Relaxed structures: TaNb3O8

A uniaxial stress strained TaNb3O8 along [100]. Positive strain is tensile. Indices refer to the conventional cell of the ordered crystal (C2/m). On the tetragonal axes of the simpler crystal in which Nb and Ta aren't told apart, [100] is of the type <100>. The atoms and the rest of the lattice relaxed, so that the only stress is the imposed one.

TaNb3O8 (C2/m), unstable to distortion according to a learned potential, relaxed in PBE (VASP):
{"group": "C2/m", "cell": {"a": 9.937, "b": 5.83, "c": 4.964, "beta": 90.05}, "sites": [["Nb", "2b", 0, 0.5, 0], ["Nb", "4f", 0.25, 0.25, 0.5], ["O", "4i", 0.1436, 0.5, 0.7117], ["O", "4i", 0.1442, 0, 0.7141], ["O", "8j", 0.1048, 0.2464, 0.2104], ["Ta", "2a", 0, 0, 0]]}

TaNb3O8 (C2/m), -2% uniaxial strain along [100], relaxed in PBE (VASP):
{"group": "C2/m", "cell": {"a": 9.738, "b": 5.852, "c": 5.024, "beta": 90.06}, "sites": [["Nb", "2b", 0, 0.5, 0], ["Nb", "4f", 0.25, 0.25, 0.5], ["O", "4i", 0.1407, 0.5, 0.7052], ["O", "4i", 0.1415, 0, 0.708], ["O", "8j", 0.1078, 0.2462, 0.2038], ["Ta", "2a", 0, 0, 0]]}

TaNb3O8 (C2/m), -1% uniaxial strain along [100], relaxed in PBE (VASP):
{"group": "C2/m", "cell": {"a": 9.837, "b": 5.84, "c": 4.995, "beta": 90.06}, "sites": [["Nb", "2b", 0, 0.5, 0], ["Nb", "4f", 0.25, 0.25, 0.5], ["O", "4i", 0.1421, 0.5, 0.7084], ["O", "4i", 0.1428, 0, 0.711], ["O", "8j", 0.1063, 0.2463, 0.207], ["Ta", "2a", 0, 0, 0]]}

TaNb3O8 (C2/m), +1% uniaxial strain along [100], relaxed in PBE (VASP):
{"group": "C2/m", "cell": {"a": 10.036, "b": 5.819, "c": 4.933, "beta": 90.05}, "sites": [["Nb", "2b", 0, 0.5, 0], ["Nb", "4f", 0.25, 0.25, 0.5], ["O", "4i", 0.1449, 0.5, 0.7146], ["O", "4i", 0.1453, 0, 0.7169], ["O", "8j", 0.1035, 0.2464, 0.2133], ["Ta", "2a", 0, 0, 0]]}

TaNb3O8 (C2/m), +2% uniaxial strain along [100], relaxed in PBE (VASP):
{"group": "C2/m", "cell": {"a": 10.135, "b": 5.809, "c": 4.902, "beta": 90.05}, "sites": [["Nb", "2b", 0, 0.5, 0], ["Nb", "4f", 0.25, 0.25, 0.5], ["O", "4i", 0.1459, 0.5, 0.7171], ["O", "4i", 0.1462, 0, 0.7191], ["O", "8j", 0.1025, 0.2465, 0.2159], ["Ta", "2a", 0, 0, 0]]}

TaNb3O8 (C2/m), +2% uniaxial strain along [100], other dimensions held, relaxed in PBE (VASP):
{"group": "C2/m", "cell": {"a": 10.135, "b": 5.83, "c": 4.964, "beta": 90.06}, "sites": [["Nb", "2b", 0, 0.5, 0], ["Nb", "4f", 0.25, 0.25, 0.5], ["O", "4i", 0.1448, 0.5, 0.7144], ["O", "4i", 0.1451, 0, 0.7167], ["O", "8j", 0.1034, 0.2464, 0.2128], ["Ta", "2a", 0, 0, 0]]}
